Crystal record: Cs2LiSbI4Br2 (Pm)

Cs2LiSbI4Br2 was modelled from Cs2LiSbBr6 (C2; itself made from CsPbCl3 by substitution) by replacing 66.7% of the Br by I in an ordered pattern.

Structure relaxed by PBE in the program VASP. Also run on that structure: the hybrid HSE06@PBE (GPAW). Relaxed separately: the machine-learned potential PET-OMat-S.

Computing times, on virtual CPUs of a shared server
Method | k-points | One run
PBE (VASP) | 5×5×2 | not given
r2SCAN+D3(BJ) (VASP) | 5×5×2 | not given
HSE06@PBE (GPAW) | 3×3×1 | 97 s on 4 CPUs
PET-OMat-S | n/a | under 1 s on 1 CPU
One run is the wall time to compute the 10-atom cell from scratch, at fixed geometry with those k-points, plus any analysis of its bands, orbitals and charges, which differs between methods.

Spin-orbit coupling is left out of the properties listed below, though the crystal holds I. The formation energy's elemental references include the Br2 molecule and the I2 molecule.

The crystal is monoclinic (Pm). Its primitive cell in extended XYZ format, in Å:
10
Lattice="4.4108 0.0001 4.34 -4.0323 0.0001 3.9544 0 -12.8609 0.0004" pbc="T T T"
Li 0.268 0 0.328
I 4.36 -3.424 4.311
I 2.26 0 6.241
I -1.574 -6.43 6.067
I 4.36 -9.437 4.311
Br -1.753 -6.43 2.045
Br 2.01 0 2.065
Sb 4.297 -6.43 4.292
Cs 0.07 -2.432 4.123
Cs 0.07 -10.429 4.123

Property | Method and value
Band gap (eV) | PBE gives 0.49, HSE06@PBE gives 1.01
Formation energy (eV/atom) | PBE gives −1.188, PET-OMat-S gives −1.202
Volume per atom (Å³) | PBE gives 44.94, PET-OMat-S gives 45.37
Harmonic-mean electron mass (m_e) | PBE gives 0.200
Harmonic-mean hole mass (m_e) | PBE gives 0.33

In PBE the gap is direct; the valence edge is mainly I p and Br p; the conduction edge is mainly Sb p and I p. In GPAW, PBE gives a harmonic-mean hole mass of 0.40 m_e.

At 0 K, PET-OMat-S finds a vibration that is very soft or unstable.